Relaxed structures: ZrNi

The crystal structure of ZrNi at 7.5 GPa was changed from P4/nmm to P4/mmm, P-6m2 or CuPt type. The composition was held, and the atoms and the lattice relaxed at 7.5 GPa within each structure's symmetry.

ZrNi (P4/mmm), at 7.5 GPa, relaxed in PBEsol (VASP):
{"group": "P4/mmm", "cell": {"a": 3.121, "c": 3.115}, "sites": [["Ni", "1a", 0, 0, 0], ["Zr", "1d", 0.5, 0.5, 0.5]]}

ZrNi (P-6m2), at 7.5 GPa, relaxed in PBEsol (VASP):
{"group": "P-6m2", "cell": {"a": 3.387, "c": 3.323}, "sites": [["Ni", "1d", "1/3", "2/3", 0.5], ["Zr", "1a", 0, 0, 0]]}

ZrNi (R-3m), at 7.5 GPa, relaxed in PBEsol (VASP):
{"group": "R-3m", "cell": {"a": 3.336, "c": 10.111}, "sites": [["Ni", "3b", 0, 0, 0.5], ["Zr", "3a", 0, 0, 0]]}
